Relaxed structures: InAlPSb

One point defect at a time was put into InAlPSb: P-on-Al antisite; Sb vacancy. The perfect cell has 32 atoms. Its lattice was held, and the atoms relaxed.

InAlPSb (Pmm2), relaxed in PBE+D3(BJ) (CP2K):
{"group": "Pmm2", "cell": {"a": 4.208, "b": 4.284, "c": 6.019}, "sites": [["Al", "1d", 0.5, 0.5, 0.5261], ["In", "1a", 0, 0, 0.9722], ["P", "1b", 0, 0.5, 0.7294], ["Sb", "1c", 0.5, 0, 0.2724]]}

A neutral P-on-Al antisite in InAlPSb (Pmm2), 32-atom cell, relaxed in PBE (VASP):
{"group": "Fmm2", "cell": {"a": 16.997, "b": 17.299, "c": 12.172}, "sites": [["Al", "4a", 0, 0, 0.9918], ["Al", "8b", 0.25, 0.25, 0.4868], ["Al", "8c", 0, 0.2497, 0.9852], ["Al", "8d", 0.2401, 0, 0.9864], ["In", "16e", 0.1252, 0.123, 0.7608], ["In", "16e", 0.1271, 0.1236, 0.269], ["P", "4a", 0, 0, 0.4743], ["P", "8d", 0.119, 0, 0.8841], ["P", "8d", 0.138, 0, 0.3911], ["P", "16e", 0.1247, 0.2483, 0.8837], ["Sb", "8c", 0, 0.1193, 0.6072], ["Sb", "8c", 0, 0.1262, 0.121], ["Sb", "16e", 0.2486, 0.1249, 0.1141]]}

A neutral P-on-Al antisite in InAlPSb (Pmm2), 32-atom cell, relaxed in PBE+D3(BJ) (CP2K):
{"group": "Fmm2", "cell": {"a": 16.833, "b": 17.136, "c": 12.037}, "sites": [["Al", "4a", 0, 0, 0.9926], ["Al", "8b", 0.25, 0.25, 0.4865], ["Al", "8c", 0, 0.2493, 0.9853], ["Al", "8d", 0.239, 0, 0.987], ["In", "16e", 0.1249, 0.1228, 0.7599], ["In", "16e", 0.1269, 0.1233, 0.2705], ["P", "4a", 0, 0, 0.4703], ["P", "8d", 0.1184, 0, 0.8838], ["P", "8d", 0.1384, 0, 0.3932], ["P", "16e", 0.1246, 0.2477, 0.8839], ["Sb", "8c", 0, 0.1194, 0.6052], ["Sb", "8c", 0, 0.1261, 0.1214], ["Sb", "16e", 0.248, 0.125, 0.1138]]}

A neutral Sb vacancy in InAlPSb (Pmm2), 32-atom cell, relaxed in PBE (VASP):
{"group": "Fmm2", "cell": {"a": 16.997, "b": 17.299, "c": 12.172}, "sites": [["Al", "8c", 0, 0.127, 0.3474], ["Al", "8c", 0, 0.1291, 0.8661], ["Al", "16e", 0.2493, 0.1222, 0.3637], ["In", "8d", 0.0887, 0, 0.6375], ["In", "8d", 0.1332, 0, 0.1311], ["In", "16e", 0.1266, 0.2462, 0.6418], ["P", "16e", 0.1238, 0.1228, 0.764], ["P", "16e", 0.1263, 0.1236, 0.256], ["Sb", "4a", 0, 0, 0.9904], ["Sb", "8b", 0.25, 0.25, 0.4878], ["Sb", "8c", 0, 0.2422, 0.4931], ["Sb", "8d", 0.2294, 0, 0.496]]}
